Relaxed structures: MgCd4S4Te

Films of MgCd4S4Te with (100) faces were cut to different thicknesses. Each has the bulk's composition, and bare surfaces. Indices refer to the conventional cell of the ordered crystal (I-4m2). The in-plane lattice was held at the bulk's, and all atoms relaxed.

The (100) surface of MgCd4S4Te (I-4m2), 4.3 Å film, relaxed in PBE (VASP):
20
Lattice="4.2818 0 0 0 29.7193 0 0 0 15.1409" pbc="T T F"
Te 0 7.597 5.484
S 0 13.612 6.475
S 0 19.801 6.508
S 0 25.331 6.55
S 0 1.677 6.749
Cd 2.141 8.797 6.759
Mg 2.141 14.533 7.115
Cd 2.141 26.42 7.285
Cd 2.141 2.75 7.466
Cd 2.141 20.65 7.533
Cd 0 5.79 7.608
Cd 0 17.609 7.675
Cd 0 11.56 7.856
Mg 0 29.393 8.026
S 2.141 16.537 8.391
Cd 0 23.656 8.382
S 2.141 4.942 8.633
S 2.141 10.471 8.59
S 2.141 28.472 8.666
Te 2.141 22.456 9.657

The (100) surface of MgCd4S4Te (I-4m2), 6.4 Å film, relaxed in PBE (VASP):
30
Lattice="4.2818 0 0 0 29.7193 0 0 0 17.2817" pbc="T T F"
Te 0 7.431 6.098
S 0 13.577 6.418
S 0 18.976 6.389
S 0 25.563 6.429
S 0 1.459 6.506
Cd 2.141 20.197 6.821
Cd 2.141 8.962 6.897
Mg 2.141 14.592 6.851
Cd 2.141 26.758 6.908
Cd 2.141 2.664 6.951
Mg 0 0.22 8.641
S 2.141 4.57 8.641
Cd 0 6.093 8.641
S 2.141 10.794 8.641
Cd 0 12.29 8.641
S 2.141 16.245 8.641
Cd 0 17.712 8.641
Te 2.141 22.357 8.641
Cd 0 24.238 8.641
S 2.141 28.625 8.641
Cd 2.141 2.664 10.331
Cd 2.141 8.962 10.385
Mg 2.141 14.592 10.43
Cd 2.141 26.758 10.374
Cd 2.141 20.197 10.461
S 0 1.459 10.775
S 0 13.577 10.864
S 0 18.976 10.893
S 0 25.563 10.852
Te 0 7.431 11.184

The (100) surface of MgCd4S4Te (I-4m2), 8.6 Å film, relaxed in PBE (VASP):
40
Lattice="4.2818 0 0 0 29.7193 0 0 0 19.4226" pbc="T T F"
S 0 25.582 6.102
Te 0 7.616 6.154
S 0 1.487 6.326
S 0 18.811 6.393
S 0 13.596 6.704
Cd 2.141 20.038 6.829
Cd 2.141 26.702 6.753
Cd 2.141 2.605 6.948
Mg 2.141 14.581 7.24
Cd 2.141 8.961 7.276
Cd 0 24.101 8.149
Mg 0 0.106 8.333
Cd 0 5.937 8.416
Te 2.141 22.291 8.486
S 2.141 28.543 8.466
S 2.141 4.472 8.654
Cd 0 17.724 8.698
Cd 0 12.172 8.791
S 2.141 16.284 8.966
S 2.141 10.724 9.058
S 0 25.584 10.365
S 0 1.424 10.457
Cd 2.141 27.032 10.631
Cd 2.141 2.864 10.725
S 0 19.332 10.769
Te 0 7.431 10.937
S 0 13.684 10.957
Cd 2.141 20.797 11.006
Mg 2.141 14.966 11.09
Cd 2.141 9.241 11.273
Cd 0 23.821 12.147
Mg 0 29.441 12.183
Cd 0 17.465 12.475
Cd 0 5.178 12.593
Cd 0 11.842 12.67
S 2.141 28.456 12.719
S 2.141 3.951 13.029
S 2.141 16.346 13.097
S 2.141 10.722 13.321
Te 2.141 22.476 13.269
